Relaxed structures: CaAl2Te4

Films of CaAl2Te4 with (100) faces were cut to different thicknesses. Each has the bulk's composition, and bare surfaces. Indices refer to the conventional cell of the ordered crystal (I422). The in-plane lattice was held at the bulk's, and all atoms relaxed.

The (100) surface of CaAl2Te4 (I422), 4.0 Å film, relaxed in HSE06 (VASP):
7
Lattice="8.1473 0 0 0 6.6773 0 0 0 15.8987" pbc="T T F"
Te 1.562 1.696 6.621
Te 6.586 4.981 6.621
Al 0 0 7.949
Al 0 3.339 7.949
Ca 4.074 3.339 7.949
Te 6.586 1.696 9.278
Te 1.562 4.981 9.278

The (100) surface of CaAl2Te4 (I422), 4.0 Å film, relaxed in PBEsol (VASP):
7
Lattice="7.9974 0 0 0 6.6342 0 0 0 15.8987" pbc="T T F"
Te 1.563 1.682 6.603
Te 6.434 4.952 6.603
Al 0 0 7.949
Al 0 3.317 7.949
Ca 3.999 3.317 7.949
Te 6.434 1.682 9.296
Te 1.563 4.952 9.296

The (100) surface of CaAl2Te4 (I422), 4.0 Å film, relaxed in r2SCAN (VASP):
7
Lattice="8.1906 0 0 0 6.7019 0 0 0 15.8987" pbc="T T F"
Te 1.575 1.701 6.63
Te 6.616 5.001 6.63
Al 0 0 7.949
Al 0 3.351 7.949
Ca 4.095 3.351 7.949
Te 6.616 1.701 9.269
Te 1.575 5.001 9.269

The (100) surface of CaAl2Te4 (I422), 8.0 Å film, relaxed in HSE06 (VASP):
14
Lattice="8.1473 0 0 0 6.6773 0 0 0 19.8958" pbc="T T F"
Te 1.589 1.763 6.397
Te 6.558 4.914 6.397
Al 0 0 7.559
Al 0 3.339 7.734
Ca 4.074 3.339 8.324
Te 6.712 1.605 9.117
Te 1.435 5.073 9.117
Te 2.638 1.734 10.779
Te 5.509 4.943 10.779
Ca 0 0 11.572
Al 4.074 0 12.162
Al 4.074 3.339 12.337
Te 5.663 1.575 13.499
Te 2.484 5.102 13.499

The (100) surface of CaAl2Te4 (I422), 8.0 Å film, relaxed in PBEsol (VASP):
14
Lattice="7.9974 0 0 0 6.6342 0 0 0 19.8958" pbc="T T F"
Te 1.589 1.754 6.439
Te 6.409 4.88 6.439
Al 0 0 7.632
Al 0 3.317 7.806
Ca 3.999 3.317 8.29
Te 6.548 1.592 9.198
Te 1.45 5.043 9.198
Te 2.549 1.725 10.698
Te 5.448 4.909 10.698
Ca 0 0 11.606
Al 3.999 0 12.09
Al 3.999 3.317 12.264
Te 5.587 1.563 13.457
Te 2.41 5.071 13.457

The (100) surface of CaAl2Te4 (I422), 8.0 Å film, relaxed in r2SCAN (VASP):
14
Lattice="8.1906 0 0 0 6.7019 0 0 0 19.8958" pbc="T T F"
Te 1.601 1.767 6.394
Te 6.589 4.934 6.394
Al 0 0 7.55
Al 0 3.351 7.72
Ca 4.095 3.351 8.338
Te 6.749 1.613 9.106
Te 1.442 5.089 9.106
Te 2.653 1.738 10.789
Te 5.537 4.964 10.789
Ca 0 0 11.557
Al 4.095 0 12.176
Al 4.095 3.351 12.345
Te 5.697 1.583 13.502
Te 2.494 5.118 13.502

The (100) surface of CaAl2Te4 (I422), 12.0 Å film, relaxed in HSE06 (VASP):
21
Lattice="8.1473 0 0 0 6.6773 0 0 0 23.893" pbc="T T F"
Te 1.557 1.754 6.354
Te 6.591 4.924 6.354
Al 0 0 7.588
Al 0 3.339 7.727
Ca 4.074 3.339 8.148
Te 6.723 1.619 9.138
Te 1.424 5.058 9.138
Te 2.599 1.668 10.556
Te 5.548 5.01 10.556
Ca 0 0 11.946
Al 4.074 0 11.946
Al 4.074 3.339 11.946
Te 5.548 1.668 13.337
Te 2.599 5.01 13.337
Te 1.424 1.619 14.754
Te 6.723 5.058 14.754
Ca 4.074 3.339 15.745
Al 0 3.339 16.166
Al 0 0 16.305
Te 6.591 1.754 17.539
Te 1.557 4.924 17.539

The (100) surface of CaAl2Te4 (I422), 12.0 Å film, relaxed in PBEsol (VASP):
21
Lattice="7.9974 0 0 0 6.6342 0 0 0 23.893" pbc="T T F"
Te 1.556 1.745 6.425
Te 6.441 4.889 6.425
Al 0 0 7.681
Al 0 3.317 7.825
Ca 3.999 3.317 8.194
Te 6.562 1.605 9.248
Te 1.435 5.029 9.248
Te 2.511 1.658 10.538
Te 5.487 4.977 10.538
Ca 0 0 11.946
Al 3.999 0 11.946
Al 3.999 3.317 11.946
Te 5.487 1.658 13.355
Te 2.511 4.977 13.355
Te 1.435 1.605 14.645
Te 6.562 5.029 14.645
Ca 3.999 3.317 15.699
Al 0 3.317 16.068
Al 0 0 16.212
Te 6.441 1.745 17.468
Te 1.556 4.889 17.468

The (100) surface of CaAl2Te4 (I422), 12.0 Å film, relaxed in r2SCAN (VASP):
21
Lattice="8.1906 0 0 0 6.7019 0 0 0 23.893" pbc="T T F"
Te 1.569 1.758 6.337
Te 6.621 4.944 6.337
Al 0 0 7.566
Al 0 3.351 7.699
Ca 4.095 3.351 8.142
Te 6.761 1.628 9.113
Te 1.429 5.074 9.113
Te 2.616 1.674 10.558
Te 5.574 5.028 10.558
Ca 0 0 11.946
Al 4.095 0 11.946
Al 4.095 3.351 11.946
Te 5.574 1.674 13.335
Te 2.616 5.028 13.335
Te 1.429 1.628 14.78
Te 6.761 5.074 14.78
Ca 4.095 3.351 15.751
Al 0 3.351 16.194
Al 0 0 16.327
Te 6.621 1.758 17.556
Te 1.569 4.944 17.556

The (100) surface of CaAl2Te4 (I422), 16.0 Å film, relaxed in HSE06 (VASP):
28
Lattice="8.1473 0 0 0 6.6773 0 0 0 27.8901" pbc="T T F"
Te 1.559 1.756 6.283
Te 6.588 4.922 6.283
Al 0 0 7.511
Al 0 3.339 7.656
Ca 4.074 3.339 8.095
Te 6.724 1.616 9.066
Te 1.424 5.061 9.066
Te 2.624 1.678 10.504
Te 5.523 4.999 10.504
Ca 0 0 11.786
Al 4.074 0 11.915
Al 4.074 3.339 11.946
Te 5.537 1.658 13.325
Te 2.61 5.02 13.325
Te 1.463 1.681 14.566
Te 6.684 4.996 14.566
Al 0 0 15.944
Al 0 3.339 15.975
Ca 4.074 3.339 16.104
Te 6.698 1.66 17.386
Te 1.45 5.017 17.386
Te 2.65 1.722 18.824
Te 5.497 4.955 18.824
Ca 0 0 19.795
Al 4.074 0 20.234
Al 4.074 3.339 20.38
Te 5.633 1.583 21.607
Te 2.515 5.094 21.607

The (100) surface of CaAl2Te4 (I422), 16.0 Å film, relaxed in PBEsol (VASP):
28
Lattice="7.9974 0 0 0 6.6342 0 0 0 27.8901" pbc="T T F"
Te 1.556 1.746 6.417
Te 6.441 4.889 6.417
Al 0 0 7.671
Al 0 3.317 7.817
Ca 3.999 3.317 8.189
Te 6.561 1.605 9.238
Te 1.436 5.03 9.238
Te 2.532 1.665 10.529
Te 5.465 4.97 10.529
Ca 0 0 11.874
Al 3.999 0 11.957
Al 3.999 3.317 11.977
Te 5.471 1.652 13.386
Te 2.526 4.983 13.386
Te 1.472 1.666 14.504
Te 6.525 4.969 14.504
Al 0 0 15.913
Al 0 3.317 15.933
Ca 3.999 3.317 16.016
Te 6.531 1.653 17.361
Te 1.467 4.982 17.361
Te 2.562 1.712 18.652
Te 5.435 4.922 18.652
Ca 0 0 19.702
Al 3.999 0 20.073
Al 3.999 3.317 20.219
Te 5.555 1.572 21.473
Te 2.442 5.063 21.473

The (100) surface of CaAl2Te4 (I422), 16.0 Å film, relaxed in r2SCAN (VASP):
28
Lattice="8.1906 0 0 0 6.7019 0 0 0 27.8901" pbc="T T F"
Te 1.569 1.76 6.265
Te 6.621 4.942 6.265
Al 0 0 7.49
Al 0 3.351 7.628
Ca 4.095 3.351 8.086
Te 6.763 1.625 9.042
Te 1.428 5.077 9.042
Te 2.639 1.684 10.494
Te 5.551 5.018 10.494
Ca 0 0 11.78
Al 4.095 0 11.903
Al 4.095 3.351 11.932
Te 5.56 1.665 13.312
Te 2.631 5.037 13.312
Te 1.465 1.686 14.578
Te 6.726 5.016 14.578
Al 0 0 15.958
Al 0 3.351 15.987
Ca 4.095 3.351 16.11
Te 6.735 1.667 17.396
Te 1.456 5.034 17.396
Te 2.668 1.726 18.848
Te 5.523 4.976 18.848
Ca 0 0 19.804
Al 4.095 0 20.262
Al 4.095 3.351 20.401
Te 5.665 1.591 21.625
Te 2.526 5.11 21.625
